PdPtTe4 (P-3m1)

This crystal was modelled from TiPtTe4 (P-3m1; itself made from PtTe2 by substitution) by replacing Ti by Pd.

We optimised the atoms and lattice with plane-wave PBE+D3(BJ) in VASP, keeping the symmetry.

Computing times, on virtual CPUs of a shared server
Method | k-points | One run
PBE+D3(BJ) (VASP) | 12×12×4 | 1.9 min on 1 CPU
One run is the wall time to compute the 6-atom cell from scratch, at fixed geometry with those k-points, plus any analysis of its bands, orbitals and charges, which differs between methods.

The plasma energy is the unscreened one, from the bands' slopes on the Fermi surface, which was sampled on a fine grid of its own, and not on the k-mesh. It is not the plasmon's energy, which is shifted by transitions between bands. Among metals that have been measured, Drude fits to optical data mostly come within 10% of such values for simple and noble metals. They are up to about 40% lower for transition metals and their compounds, and lower still for strongly correlated ones. The mean over directions is a root mean square. Spin-orbit coupling can matter with Pt: in tests on metals with 5d elements, it lowered the plasma energy by 5% typically and 17% at most. The product ρλ of resistivity and mean free path follows from the Fermi surface alone, which was sampled on a fine grid of its own, and not on the k-mesh. It assumes one mean free path λ for all electrons, and gives neither ρ nor λ by itself. The smaller it is, the less resistivity a thin film's or wire's surfaces add. As a guide to real films it is rough: among metals that have been measured, fits to resistivity against thickness match it for some, and are larger for most, at times tenfold. The mean over directions is a harmonic one. Spin-orbit coupling can matter with Pt: in tests on W and Pt, it raised ρλ by 10 to 25%.

The crystal is trigonal (P-3m1). Its primitive cell in fractional coordinates:
a, b, c = 4.047, 4.047, 10.136 Å; α, β, γ = 90°, 90°, 120°
Pd 0 0 0.5
Te 0.6667 0.3333 0.3655
Te 0.3333 0.6667 0.1351
Te 0.6667 0.3333 0.8649
Te 0.3333 0.6667 0.6345
Pt 0 0 0

Property | PBE+D3(BJ)
Formation energy (eV/atom) | −0.370
Volume per atom (Å³) | 23.97
Drude plasma energy (mean over directions), in eV | 5.48
Resistivity times mean free path, ρλ (mean over directions), in 10⁻¹⁶ Ω m² | 13.5

It has no band gap in PBE+D3(BJ), and the states at the Fermi level are mainly Te p and Pd d. Local-orbital optB88-vdW in the program CP2K disagrees on the volume per atom, giving 26.78 Å³.